Relaxed structures: LiCdPSe4

In LiCdPSe4, one Li atom in 5 was replaced by Mg, Zn or Pb. All runs used one cell of 35 atoms, in which the atoms and the lattice relaxed.

Mg substituting for Li in LiCdPSe4 (I-4), 1 in 5, relaxed in r2SCAN:
{"group": "I-4", "cell": {"a": 14.026, "c": 9.666}, "sites": [["Cd", "2b", 0, 0, 0.5], ["Cd", "8g", 0.102, 0.6967, 0.0058], ["Li", "8g", 0.0988, 0.7012, 0.4991], ["Mg", "2a", 0, 0, 0], ["P", "2c", 0, 0.5, 0.25], ["P", "8g", 0.1017, 0.1998, 0.7494], ["Se", "8g", 0.0346, 0.8457, 0.8614], ["Se", "8g", 0.0487, 0.3706, 0.1384], ["Se", "8g", 0.0512, 0.3302, 0.6395], ["Se", "8g", 0.067, 0.8516, 0.3588], ["Se", "8g", 0.2312, 0.2497, 0.8612]]}

Mg substituting for Li in LiCdPSe4 (I-4), 1 in 5, relaxed in PBEsol:
{"group": "I-4", "cell": {"a": 13.817, "c": 9.589}, "sites": [["Cd", "2b", 0, 0, 0.5], ["Cd", "8g", 0.1019, 0.6967, 0.0058], ["Li", "8g", 0.0987, 0.7014, 0.4977], ["Mg", "2a", 0, 0, 0], ["P", "2c", 0, 0.5, 0.25], ["P", "8g", 0.1011, 0.2002, 0.7492], ["Se", "8g", 0.0392, 0.8459, 0.8563], ["Se", "8g", 0.0498, 0.334, 0.6416], ["Se", "8g", 0.0498, 0.3668, 0.1415], ["Se", "8g", 0.0633, 0.851, 0.3548], ["Se", "8g", 0.2342, 0.251, 0.8586]]}

Zn substituting for Li in LiCdPSe4 (I-4), 1 in 5, relaxed in r2SCAN:
{"group": "I-4", "cell": {"a": 13.87, "c": 9.743}, "sites": [["Cd", "2b", 0, 0, 0.5], ["Cd", "8g", 0.0997, 0.3032, 0.9991], ["Li", "8g", 0.0985, 0.2996, 0.5028], ["P", "2c", 0, 0.5, 0.25], ["P", "8g", 0.1038, 0.804, 0.7516], ["Se", "8g", 0.0334, 0.1472, 0.8634], ["Se", "8g", 0.0496, 0.6302, 0.1381], ["Se", "8g", 0.0508, 0.6708, 0.6469], ["Se", "8g", 0.064, 0.1512, 0.3597], ["Se", "8g", 0.2339, 0.7521, 0.8629], ["Zn", "2a", 0, 0, 0]]}

Zn substituting for Li in LiCdPSe4 (I-4), 1 in 5, relaxed in PBEsol:
{"group": "I-4", "cell": {"a": 13.623, "c": 9.704}, "sites": [["Cd", "2b", 0, 0, 0.5], ["Cd", "8g", 0.0992, 0.3031, 0.9984], ["Li", "8g", 0.0982, 0.2999, 0.5032], ["P", "2c", 0, 0.5, 0.25], ["P", "8g", 0.1043, 0.8038, 0.7515], ["Se", "8g", 0.0369, 0.1462, 0.8596], ["Se", "8g", 0.0498, 0.6665, 0.6506], ["Se", "8g", 0.0511, 0.6343, 0.1412], ["Se", "8g", 0.0601, 0.1526, 0.357], ["Se", "8g", 0.2382, 0.7508, 0.8601], ["Zn", "2a", 0, 0, 0]]}

Pb substituting for Li in LiCdPSe4 (I-4), 1 in 5, relaxed in r2SCAN:
{"group": "I-4", "cell": {"a": 14.315, "c": 9.57}, "sites": [["Cd", "2b", 0, 0, 0.5], ["Cd", "8g", 0.0995, 0.6993, 0.0166], ["Li", "8g", 0.0982, 0.704, 0.4934], ["P", "2c", 0, 0.5, 0.25], ["P", "8g", 0.0953, 0.2048, 0.742], ["Pb", "2a", 0, 0, 0], ["Se", "8g", 0.0456, 0.8312, 0.8352], ["Se", "8g", 0.0497, 0.3719, 0.1395], ["Se", "8g", 0.0543, 0.3301, 0.6194], ["Se", "8g", 0.0705, 0.8571, 0.3555], ["Se", "8g", 0.2185, 0.2476, 0.8694]]}

Pb substituting for Li in LiCdPSe4 (I-4), 1 in 5, relaxed in PBEsol:
{"group": "I-4", "cell": {"a": 14.119, "c": 9.45}, "sites": [["Cd", "2b", 0, 0, 0.5], ["Cd", "8g", 0.1006, 0.6994, 0.0153], ["Li", "8g", 0.0994, 0.705, 0.4895], ["P", "2c", 0, 0.5, 0.25], ["P", "8g", 0.0943, 0.2046, 0.7423], ["Pb", "2a", 0, 0, 0], ["Se", "8g", 0.05, 0.3683, 0.1419], ["Se", "8g", 0.0503, 0.832, 0.8319], ["Se", "8g", 0.0518, 0.3322, 0.6201], ["Se", "8g", 0.0666, 0.857, 0.3503], ["Se", "8g", 0.2225, 0.2495, 0.864]]}
